Crystal record: Bi2Te3SeCl8 (P1)

Bi2Te3SeCl8 was built from BiTe2Br4 (P-1) by replacing Br by Cl, then replacing 25% of the Te by Se in an ordered pattern.

How was it computed?
The geometry is from HSE06+D3 (VASP, 450 eV cutoff). Single-point runs followed with G0W0@r2SCAN (VASP).

Computing times, on virtual CPUs of a shared Intel Xeon server
Method | k-points | One run
HSE06+D3 (VASP) | 2×2×2 | 6.9 min on 8 CPUs
r2SCAN+D3(BJ) (VASP) | 4×4×3 | 5.2 min on 6 CPUs
M06-HF (VASP) | 2×2×2 | 8.5 min on 16 CPUs
G0W0@r2SCAN (VASP) | 2×2×2 | 31 min on 16 CPUs
evGW0@PBEsol (VASP) | 2×2×2 | 37 min on 16 CPUs
One run is the wall time to compute the 14-atom cell from scratch, at fixed geometry with those k-points, plus any analysis of its bands, orbitals and charges, which differs between methods. Semilocal runs correct the energies, forces and stresses of HSE06+D3 (VASP) for a coarse k-mesh, and a single run's time leaves them out.

The G0W0@r2SCAN gap is rough, as its basis and k-mesh aren't fully converged. Spin-orbit coupling is left out of the properties listed below, though the crystal holds Bi and Te. HSE06+D3 (VASP): In tests on layered crystals, this functional mostly had a layer's own lattice within 1%, but put the layers 2 to 3% too far apart. The HSE06+D3 k-mesh is coarse, which can put its gap about 0.1 eV off.

Where are the atoms?
The crystal is triclinic (P1). Its primitive cell in POSCAR format:
Bi2Te3SeCl8
1.0
7.1396 -0.4035 0.3129
-1.0628 7.2964 -0.4264
-1.5313 -0.7448 9.0252
Cl Se Te Bi
8 1 3 2
Direct
0.0162 0.0773 0.2838
0.9747 0.9189 0.7162
0.0807 0.4214 0.6784
0.9163 0.5804 0.3259
0.3167 0.4725 0.1407
0.6701 0.5199 0.8587
0.4825 0.7458 0.5177
0.5119 0.249 0.4798
0.2944 0.8333 0.9725
0.7344 0.1866 0.0281
0.3971 0.1121 0.8505
0.6011 0.8831 0.1462
0.219 0.4146 0.3964
0.785 0.5851 0.6051

What is known of its stability?
Its HSE06+D3 energy of mixing from BiTe2Cl4 and BiSe2Cl4 in the P-1 structure is −7 meV/atom.

What does the calculation predict?
Band gap (eV): HSE06+D3 gives 1.78, G0W0@r2SCAN gives 2.57
Volume per atom (Å³): HSE06+D3 gives 33.39

In HSE06+D3 the gap is direct; the valence edge is mainly Te p and Cl p; the conduction edge is mainly Te p. The self-consistent evGW0@PBEsol in the program VASP gives a band gap of 2.55 eV. M06-HF typically makes a semiconductor's gap 4.5 eV too wide. The hybrid M06-HF in the program VASP disagrees on the band gap, giving 5.67 eV. Rev-vdW-DF2 in the program VASP disagrees on the band gap, giving 1.01 eV.